Relaxed structures: Mo2GaC

The amount of Mn in Mo2GaC was varied, by putting it in place of one Mo atom (site 1 of 2) in cells of 28, 16 and 8 atoms. In each cell the atoms and the lattice relaxed.

Mo2GaC (R3m), relaxed in PBEsol:
{"group": "R3m", "cell": {"a": 3.005, "c": 19.826}, "sites": [["C", "3a", 0, 0, 0.6066], ["Ga", "3a", 0, 0, 0.4395], ["Mo", "3a", 0, 0, 0.0004], ["Mo", "3a", 0, 0, 0.2137]]}

Mn substituting for Mo (site 1 of 2) in Mo2GaC (R3m), 7.14% Mn, spin-polarized, relaxed in PBEsol:
{"group": "R3", "cell": {"a": 7.94, "c": 19.711}, "sites": [["C", "3a", 0, 0, 0.3202], ["C", "9b", 0.0462, 0.2384, 0.9879], ["C", "9b", 0.1481, 0.7126, 0.323], ["Ga", "3a", 0, 0, 0.154], ["Ga", "9b", 0.0456, 0.2292, 0.8192], ["Ga", "9b", 0.143, 0.7152, 0.1537], ["Mn", "3a", 0, 0, 0.711], ["Mo", "3a", 0, 0, 0.9283], ["Mo", "9b", 0.0472, 0.2376, 0.5947], ["Mo", "9b", 0.048, 0.2364, 0.3812], ["Mo", "9b", 0.1407, 0.7115, 0.7149], ["Mo", "9b", 0.1408, 0.7127, 0.9283]]}

Mn substituting for Mo (site 1 of 2) in Mo2GaC (R3m), 12.5% Mn, spin-polarized, relaxed in PBEsol:
{"group": "R3m", "cell": {"a": 5.995, "c": 19.639}, "sites": [["C", "3a", 0, 0, 0.3923], ["C", "9b", 0.1727, 0.3453, 0.7248], ["Ga", "3a", 0, 0, 0.5605], ["Ga", "9b", 0.0105, 0.5052, 0.5617], ["Mn", "3a", 0, 0, 0.0019], ["Mo", "3a", 0, 0, 0.7848], ["Mo", "9b", 0.0011, 0.5005, 0.7864], ["Mo", "9b", 0.1695, 0.339, 0.3335]]}

Mn substituting for Mo (site 1 of 2) in Mo2GaC (R3m), 25% Mn, spin-polarized, relaxed in PBEsol:
8
Lattice="-1.4868 -2.5752 0 -1.4868 2.5752 0 1.4868 0.8584 -12.931" pbc="T T T"
Mn -1.487 0.858 -12.877
C 0 0 -11.953
Mo 0 1.717 -10.723
Ga 0 0 -8.582
Mo 0 1.717 -6.474
C -1.487 0.858 -5.254
Mo 0 0 -4.052
Ga -1.487 0.858 -1.906
